Computed properties of Pb3HgTe4 (C2/m)

Pb3HgTe4 was derived from Pb3CdTe4 (C2/m; itself made from PbTe by substitution) by replacing Cd by Hg.

r2SCAN: meta-GGA DFT (our DFT code), gave the structure
HSE06: hybrid DFT (our DFT code), at the r2SCAN geometry
PBEsol: plane-wave DFT (our DFT code), relaxed for itself
PET-OMAD-S: machine-learned potential, relaxed for itself

Computing times, on virtual CPUs of a shared AMD EPYC server
Method | k-points | One run
r2SCAN (our DFT code) | 6×6×3 | 69 s on 1 CPU
r2SCAN (GPAW) | 6×6×3 | not given
PBEsol (our DFT code) | 6×6×3 | 50 s on 1 CPU
LAK (VASP) | 6×6×3 | not given
MGGAC (VASP) | 6×6×3 | not given
M06 (VASP) | 3×3×2 | not given
HSE06 (our DFT code) | 3×3×2 | 65 s on 1 CPU
PET-OMAD-S | n/a | under 1 s on 1 CPU
One run is the wall time to compute the 8-atom cell from scratch, at fixed geometry with those k-points, plus any analysis of its bands, orbitals and charges, which differs between methods.

A machine-learned potential finds that this structure, once disturbed, distorts and gains at least 16 meV per atom. Spin-orbit coupling is left out of the properties listed below, though the crystal holds Hg, Pb and Te.

The crystal is monoclinic (C2/m). Its primitive cell in extended XYZ format, in Å:
8
Lattice="7.5205 -2.2641 0.1075 7.5205 2.2641 0.1075 -1.2564 0 7.8209" pbc="T T T"
Hg 0 0 0
Te 8.109 0 7.053
Te 1.466 0 2.964
Te 5.676 0 0.983
Te 12.319 0 5.072
Pb 11.032 0 2.13
Pb 2.753 0 5.906
Pb 6.892 0 4.018

Hg has 6 Te at 3.05 to 3.31 Å.

At 0 K, PBEsol finds almost no stiffness against one strain.

Property | Method and value
Band gap (eV) | r2SCAN gives 0.06, HSE06 gives 0.26, PBEsol gives 0.00
Formation energy (eV/atom) | r2SCAN gives −0.366, PBEsol gives −0.263, PET-OMAD-S gives −0.276
Volume per atom (Å³) | r2SCAN gives 33.37, PBEsol gives 31.78, PET-OMAD-S gives 31.72
Bulk modulus (GPa) | PET-OMAD-S gives 43
Highest TO phonon at Γ (cm⁻¹) | PBEsol gives 110, PET-OMAD-S gives 109

The tight-binding model GFN1-xTB disagrees on the bulk modulus, giving 86 GPa. M06 typically makes a semiconductor's gap 0.5 eV too wide. The hybrid M06 in the program VASP disagrees on the band gap, giving 0.69 eV.